V2InSbO6 (P1)

The starting structure is that of InSbNi2O6 (R3), with Ni replaced by V.

VASP relaxed the atoms and the lattice in PBE+U, with PBE PAW potentials (O, V_pv, In_d, Sb), a 520 eV cutoff, Gaussian smearing of 0.05 eV, U = 3.25 eV on V d and 4×4×3 k-points along the computed cell's own vectors. r2SCAN was run once at that geometry, with no U, from the same starting spins. The spins are collinear and spin–orbit coupling is left out, so no moment has an orbital part. An atom's moment is the part within a sphere round it, so the atoms' moments needn't add up to the cell's. In a test, such moments on V to Ni lay typically 0.2 to 0.4 μB from measured ordered moments. In a test, a search of spin orders like the one below ended with antiparallel spins for three in four known antiferromagnets, and with parallel ones for seven in eight ferromagnets.

Computing times, on virtual CPUs of a shared Intel Xeon server
Method | k-points | Work | Runs | Total CPU time
PBE+U (VASP) | 4×4×3 | 1 cell of 20 atoms, relaxed | 12 | 3.8 h
r2SCAN (VASP) | 4×4×3 | 1 cell of 20 atoms, fixed geometry | 1 | 61 min
A total includes any relaxation, mostly from another method's geometry, and further runs for band edges, spin states, other properties or references, whose cells and meshes can differ.

The relaxed crystal lies within 0.1 Å of the higher symmetry R3. In a test of crystals so near a higher symmetry, about one in twenty had stopped over 1 meV per atom short of its minimum. In a metal, r2SCAN tends to overstate moments. The PBE+U formation energy is against the pure elements, each relaxed by the same method but with no U on V. It includes the fitted corrections of Wang et al. (2021) that the Materials Project uses: −0.687 eV for each O and −1.700 eV for each V. In a test on known compounds, such values lay typically 0.05 eV per atom from measured enthalpies, and over 0.18 in one case of ten. It doesn't show whether the crystal is stable against other compounds.

Property | Method and value
Net spin moment of the 20-atom cell | PBE+U gives 0.00 μB, r2SCAN gives 0.00 μB
Formation energy | PBE+U gives −2.032 eV/atom
Volume | PBE+U gives 12.29 Å³ per atom

In PBE+U the state given has antiparallel spins that cancel, and no gap or one of under 0.1 eV. Its spins started with sizes of 3 μB on V. The cell was doubled to hold this order. The crystal was first relaxed from a start with parallel spins, and two other patterns of signs were then tried at that geometry. The lower lay 16 meV per atom of V below the first state, so it was relaxed in its turn and is the one given. The first had parallel spins, with a net moment of 11.71 μB for this cell. An order that wasn't tried may lie lower. The relaxation kept the symmetry of the atoms and their starting spins. Any distortions of under 0.02 Å were then averaged out. The crystal started in the space group R3 and ended in P1. That change may belong to this one state at 0 K, and need not be seen in a sample.

The crystal is triclinic (P1). Its 20-atom cell in fractional coordinates:
a, b, c = 5.431, 5.733, 7.914 Å; α, β, γ = 85.69°, 90.06°, 90.09°
O 0.6447 0.8421 0.4376
O 0.162 0.0365 0.2439
O 0.1939 0.6817 0.599
O 0.2911 0.204 0.5952
O 0.8619 0.0517 0.7473
O 0.8484 0.3425 0.4566
O 0.1447 0.3421 0.9376
O 0.662 0.5365 0.7439
O 0.6939 0.1817 0.099
O 0.7911 0.704 0.0952
O 0.3619 0.5517 0.2473
O 0.3484 0.8425 0.9566
V 0.9992 0.9967 0.9981
V 0.9994 0.9866 0.4932
V 0.4992 0.4967 0.4981
V 0.4994 0.4866 0.9932
In 0.9999 0.4142 0.2074
In 0.4999 0.9142 0.7074
Sb 0.9996 0.3966 0.6981
Sb 0.4996 0.8966 0.1981

Spin moments in μB, in the same order of atoms:
PBE+U: 0.04 0.00 0.02 0.03 −0.01 0.02 −0.04 0.00 −0.02 −0.03 0.01 −0.02 2.47 −2.63 −2.47 2.63 0.00 0.00 −0.01 0.01
r2SCAN: 0.04 0.00 0.02 0.03 0.00 0.02 −0.04 0.00 −0.02 −0.03 0.00 −0.02 2.37 −2.50 −2.37 2.51 −0.01 0.01 −0.01 0.01